Relaxed structures: PtBi2

One point defect at a time was put into PtBi2: Pt vacancy; Pt interstitial; O interstitial. The perfect cell has 27 atoms. Its lattice was held, and the atoms relaxed.

PtBi2 (P-3m1), relaxed in PBEsol:
{"group": "P-3m1", "cell": {"a": 4.07, "c": 5.519}, "sites": [["Bi", "2d", "1/3", "2/3", 0.2622], ["Pt", "1a", 0, 0, 0]]}

A neutral Pt vacancy in PtBi2 (P-3m1), 27-atom cell, relaxed in PBEsol:
{"group": "R-3m", "cell": {"a": 12.209, "c": 16.557}, "sites": [["Bi", "18h", 0.1041, 0.5521, 0.5696], ["Bi", "18h", 0.1064, 0.5532, 0.2437], ["Bi", "18h", 0.1105, 0.2209, 0.2517], ["Pt", "6c", 0, 0, 0.3403], ["Pt", "18f", 0, 0.3261, 0]]}

A neutral Pt vacancy in PtBi2 (P-3m1), 27-atom cell, relaxed in r2SCAN:
{"group": "R-3m", "cell": {"a": 12.403, "c": 16.707}, "sites": [["Bi", "18h", 0.0949, 0.5474, 0.5717], ["Bi", "18h", 0.1078, 0.5539, 0.2473], ["Bi", "18h", 0.1099, 0.2198, 0.2522], ["Pt", "6c", 0, 0, 0.3388], ["Pt", "18f", 0, 0.33, 0]]}

A neutral Pt interstitial in PtBi2 (P-3m1), 27-atom cell, relaxed in PBEsol:
{"group": "R-3m", "cell": {"a": 12.209, "c": 16.557}, "sites": [["Bi", "18h", 0.0983, 0.5491, 0.2454], ["Bi", "18h", 0.1085, 0.5543, 0.5802], ["Bi", "18h", 0.1092, 0.2184, 0.2432], ["Pt", "3a", 0, 0, 0], ["Pt", "3b", 0, 0, 0.5], ["Pt", "6c", 0, 0, 0.3353], ["Pt", "18f", 0, 0.3392, 0]]}

A neutral Pt interstitial in PtBi2 (P-3m1), 27-atom cell, relaxed in r2SCAN:
{"group": "R-3m", "cell": {"a": 12.403, "c": 16.707}, "sites": [["Bi", "18h", 0.1013, 0.5507, 0.2487], ["Bi", "18h", 0.11, 0.555, 0.5824], ["Bi", "18h", 0.1101, 0.2202, 0.2468], ["Pt", "3a", 0, 0, 0], ["Pt", "3b", 0, 0, 0.5], ["Pt", "6c", 0, 0, 0.3345], ["Pt", "18f", 0, 0.3371, 0]]}

A neutral O interstitial in PtBi2 (P-3m1), 27-atom cell, relaxed in PBEsol:
28
Lattice="-6.1046 -3.5245 5.5189 0 7.049 5.5189 -6.1046 3.5245 -5.5189" pbc="T T T"
Bi -6.056 1.2 -1.506
Bi -10.163 1.275 -1.4
Bi -8.266 4.757 -1.298
Bi -6.076 8.238 -1.279
Pt -3.98 0.044 -0.057
Pt -6.019 3.576 -0.057
Pt -12.12 0.053 0.117
Pt -8.096 7.072 0.211
Bi -3.735 2.54 0.956
Bi -8.238 2.485 1.249
Bi -5.993 5.84 1.513
O -3.979 2.399 3.086
Bi -5.968 1.251 3.518
Bi -7.91 -2.22 4.086
Bi -9.945 1.304 4.086
Bi -8.044 4.655 4.119
Bi -4.081 4.557 4.221
Pt -4.418 0.143 5.528
Pt -7.608 0.304 5.528
Pt -6.152 3.148 5.528
Pt -8.087 7.077 5.461
Pt -10.081 3.571 5.636
Bi -6.034 5.717 6.768
Bi -10.052 5.942 7.031
Bi -2.006 5.983 7.032
Bi -4.051 2.358 7.151
Bi -6.068 -1.241 7.253
Bi -8.176 2.411 7.253
